Relaxed structures: Zn2GeSiN4

Biaxial strain was applied to Zn2GeSiN4 in the (001) plane. Positive strain is tensile. The atoms and the rest of the lattice relaxed, so that the only stress is the imposed one.

Zn2GeSiN4 (I-4), -1% biaxial strain in the (001) plane, relaxed in r2SCAN (VASP):
{"group": "I-4", "cell": {"a": 4.455, "c": 8.616}, "sites": [["Ge", "2b", 0, 0, 0.5], ["N", "8g", 0.2064, 0.2609, 0.37], ["Si", "2c", 0, 0.5, 0.25], ["Zn", "2a", 0, 0, 0], ["Zn", "2d", 0, 0.5, 0.75]]}

Zn2GeSiN4 (I-4), -1% biaxial strain in the (001) plane, relaxed in PBEsol (Quantum ESPRESSO):
{"group": "I-4", "cell": {"a": 4.44, "c": 8.636}, "sites": [["Ge", "2b", 0, 0, 0.5], ["N", "8g", 0.2089, 0.2605, 0.3702], ["Si", "2c", 0, 0.5, 0.25], ["Zn", "2a", 0, 0, 0], ["Zn", "2d", 0, 0.5, 0.75]]}

Zn2GeSiN4 (I-4), -2% biaxial strain in the (001) plane, relaxed in r2SCAN (VASP):
{"group": "I-4", "cell": {"a": 4.41, "c": 8.709}, "sites": [["Ge", "2b", 0, 0, 0.5], ["N", "8g", 0.207, 0.2608, 0.37], ["Si", "2c", 0, 0.5, 0.25], ["Zn", "2a", 0, 0, 0], ["Zn", "2d", 0, 0.5, 0.75]]}

Zn2GeSiN4 (I-4), -2% biaxial strain in the (001) plane, relaxed in PBEsol (Quantum ESPRESSO):
{"group": "I-4", "cell": {"a": 4.395, "c": 8.73}, "sites": [["Ge", "2b", 0, 0, 0.5], ["N", "8g", 0.2095, 0.2605, 0.3702], ["Si", "2c", 0, 0.5, 0.25], ["Zn", "2a", 0, 0, 0], ["Zn", "2d", 0, 0.5, 0.75]]}

Zn2GeSiN4 (I-4), -3% biaxial strain in the (001) plane, relaxed in r2SCAN (VASP):
{"group": "I-4", "cell": {"a": 4.365, "c": 8.8}, "sites": [["Ge", "2b", 0, 0, 0.5], ["N", "8g", 0.2077, 0.2608, 0.37], ["Si", "2c", 0, 0.5, 0.25], ["Zn", "2a", 0, 0, 0], ["Zn", "2d", 0, 0.5, 0.75]]}

Zn2GeSiN4 (I-4), -3% biaxial strain in the (001) plane, relaxed in PBEsol (Quantum ESPRESSO):
{"group": "I-4", "cell": {"a": 4.35, "c": 8.823}, "sites": [["Ge", "2b", 0, 0, 0.5], ["N", "8g", 0.2101, 0.2604, 0.3702], ["Si", "2c", 0, 0.5, 0.25], ["Zn", "2a", 0, 0, 0], ["Zn", "2d", 0, 0.5, 0.75]]}

Zn2GeSiN4 (I-4), -3% biaxial strain in the (001) plane, other dimensions held, relaxed in r2SCAN (VASP):
{"group": "I-4", "cell": {"a": 4.365, "c": 8.52}, "sites": [["Ge", "2b", 0, 0, 0.5], ["N", "8g", 0.2087, 0.2608, 0.3701], ["Si", "2c", 0, 0.5, 0.25], ["Zn", "2a", 0, 0, 0], ["Zn", "2d", 0, 0.5, 0.75]]}

Zn2GeSiN4 (I-4), -3% biaxial strain in the (001) plane, other dimensions held, relaxed in PBEsol (Quantum ESPRESSO):
{"group": "I-4", "cell": {"a": 4.35, "c": 8.54}, "sites": [["Ge", "2b", 0, 0, 0.5], ["N", "8g", 0.2112, 0.2604, 0.3702], ["Si", "2c", 0, 0.5, 0.25], ["Zn", "2a", 0, 0, 0], ["Zn", "2d", 0, 0.5, 0.75]]}
